Relaxed structures: Ni6Al5Si

In Ni6Al5Si, every Si atom was replaced by Ga, Ge, Sn or Pb. Each began in the structure of Ni6Al5Si, and the atoms and the lattice relaxed within its symmetry.

Ni6Al5Si (Cmmm), relaxed in r2SCAN:
{"group": "Cmmm", "cell": {"a": 4.015, "b": 12.062, "c": 5.729}, "sites": [["Al", "2b", 0, 0.5, 0], ["Al", "4i", 0, 0.1678, 0], ["Al", "4j", 0, 0.1695, 0.5], ["Ni", "4k", 0, 0, 0.2623], ["Ni", "8n", 0, 0.3394, 0.2556], ["Si", "2c", 0, 0.5, 0.5]]}

Ni6Al5Si (Cmmm), relaxed in r2SCAN+rVV10:
{"group": "Cmmm", "cell": {"a": 4.006, "b": 12.035, "c": 5.717}, "sites": [["Al", "2b", 0, 0.5, 0], ["Al", "4i", 0, 0.1678, 0], ["Al", "4j", 0, 0.1694, 0.5], ["Ni", "4k", 0, 0, 0.2621], ["Ni", "8n", 0, 0.3392, 0.2555], ["Si", "2c", 0, 0.5, 0.5]]}

Ni6Al5Ga (Cmmm), relaxed in PBEsol:
{"group": "Cmmm", "cell": {"a": 4.059, "b": 12.176, "c": 5.699}, "sites": [["Al", "2b", 0, 0.5, 0], ["Al", "4i", 0, 0.1671, 0], ["Al", "4j", 0, 0.1675, 0.5], ["Ga", "2c", 0, 0.5, 0.5], ["Ni", "4k", 0, 0, 0.2494], ["Ni", "8n", 0, 0.3334, 0.2499]]}

Ni6Al5Ga (Cmmm), relaxed in r2SCAN+rVV10:
{"group": "Cmmm", "cell": {"a": 4.055, "b": 12.162, "c": 5.682}, "sites": [["Al", "2b", 0, 0.5, 0], ["Al", "4i", 0, 0.1671, 0], ["Al", "4j", 0, 0.1675, 0.5], ["Ga", "2c", 0, 0.5, 0.5], ["Ni", "4k", 0, 0, 0.2494], ["Ni", "8n", 0, 0.3334, 0.2498]]}

Ni6Al5Ga (Cmmm), relaxed in HSE06:
{"group": "Cmmm", "cell": {"a": 4.076, "b": 12.224, "c": 5.676}, "sites": [["Al", "2b", 0, 0.5, 0], ["Al", "4i", 0, 0.1671, 0], ["Al", "4j", 0, 0.167, 0.5], ["Ga", "2c", 0, 0.5, 0.5], ["Ni", "4k", 0, 0, 0.2481], ["Ni", "8n", 0, 0.3326, 0.2498]]}

Ni6Al5Ge (Cmmm), relaxed in r2SCAN:
{"group": "Cmmm", "cell": {"a": 4.049, "b": 12.149, "c": 5.749}, "sites": [["Al", "2b", 0, 0.5, 0], ["Al", "4i", 0, 0.1674, 0], ["Al", "4j", 0, 0.1697, 0.5], ["Ge", "2c", 0, 0.5, 0.5], ["Ni", "4k", 0, 0, 0.2542], ["Ni", "8n", 0, 0.3353, 0.2511]]}

Ni6Al5Ge (Cmmm), relaxed in r2SCAN+rVV10:
{"group": "Cmmm", "cell": {"a": 4.04, "b": 12.12, "c": 5.736}, "sites": [["Al", "2b", 0, 0.5, 0], ["Al", "4i", 0, 0.1674, 0], ["Al", "4j", 0, 0.1696, 0.5], ["Ge", "2c", 0, 0.5, 0.5], ["Ni", "4k", 0, 0, 0.2543], ["Ni", "8n", 0, 0.3353, 0.2512]]}

Ni6Al5Ge (Cmmm), relaxed in HSE06:
{"group": "Cmmm", "cell": {"a": 4.048, "b": 12.133, "c": 5.761}, "sites": [["Al", "2b", 0, 0.5, 0], ["Al", "4i", 0, 0.1677, 0], ["Al", "4j", 0, 0.1689, 0.5], ["Ge", "2c", 0, 0.5, 0.5], ["Ni", "4k", 0, 0, 0.2533], ["Ni", "8n", 0, 0.335, 0.2518]]}

Ni6Al5Sn (Cmmm), relaxed in PBEsol:
{"group": "Cmmm", "cell": {"a": 4.077, "b": 12.27, "c": 5.909}, "sites": [["Al", "2b", 0, 0.5, 0], ["Al", "4i", 0, 0.1664, 0], ["Al", "4j", 0, 0.1705, 0.5], ["Ni", "4k", 0, 0, 0.2327], ["Ni", "8n", 0, 0.3284, 0.2425], ["Sn", "2c", 0, 0.5, 0.5]]}

Ni6Al5Sn (Cmmm), relaxed in r2SCAN+rVV10:
{"group": "Cmmm", "cell": {"a": 4.073, "b": 12.255, "c": 5.895}, "sites": [["Al", "2b", 0, 0.5, 0], ["Al", "4i", 0, 0.1664, 0], ["Al", "4j", 0, 0.1705, 0.5], ["Ni", "4k", 0, 0, 0.2335], ["Ni", "8n", 0, 0.3285, 0.2427], ["Sn", "2c", 0, 0.5, 0.5]]}

Ni6Al5Sn (Cmmm), relaxed in HSE06:
{"group": "Cmmm", "cell": {"a": 4.078, "b": 12.278, "c": 5.922}, "sites": [["Al", "2b", 0, 0.5, 0], ["Al", "4i", 0, 0.1665, 0], ["Al", "4j", 0, 0.1702, 0.5], ["Ni", "4k", 0, 0, 0.2325], ["Ni", "8n", 0, 0.3277, 0.2435], ["Sn", "2c", 0, 0.5, 0.5]]}

Ni6Al5Pb (Cmmm), relaxed in PBEsol:
{"group": "Cmmm", "cell": {"a": 4.076, "b": 12.338, "c": 6.02}, "sites": [["Al", "2b", 0, 0.5, 0], ["Al", "4i", 0, 0.1661, 0], ["Al", "4j", 0, 0.1732, 0.5], ["Ni", "4k", 0, 0, 0.2231], ["Ni", "8n", 0, 0.326, 0.237], ["Pb", "2c", 0, 0.5, 0.5]]}

Ni6Al5Pb (Cmmm), relaxed in r2SCAN+rVV10:
{"group": "Cmmm", "cell": {"a": 4.07, "b": 12.316, "c": 6.01}, "sites": [["Al", "2b", 0, 0.5, 0], ["Al", "4i", 0, 0.1661, 0], ["Al", "4j", 0, 0.1734, 0.5], ["Ni", "4k", 0, 0, 0.2241], ["Ni", "8n", 0, 0.3263, 0.2371], ["Pb", "2c", 0, 0.5, 0.5]]}

Ni6Al5Pb (Cmmm), relaxed in HSE06:
{"group": "Cmmm", "cell": {"a": 4.077, "b": 12.351, "c": 6.026}, "sites": [["Al", "2b", 0, 0.5, 0], ["Al", "4i", 0, 0.1663, 0], ["Al", "4j", 0, 0.173, 0.5], ["Ni", "4k", 0, 0, 0.223], ["Ni", "8n", 0, 0.3254, 0.2384], ["Pb", "2c", 0, 0.5, 0.5]]}
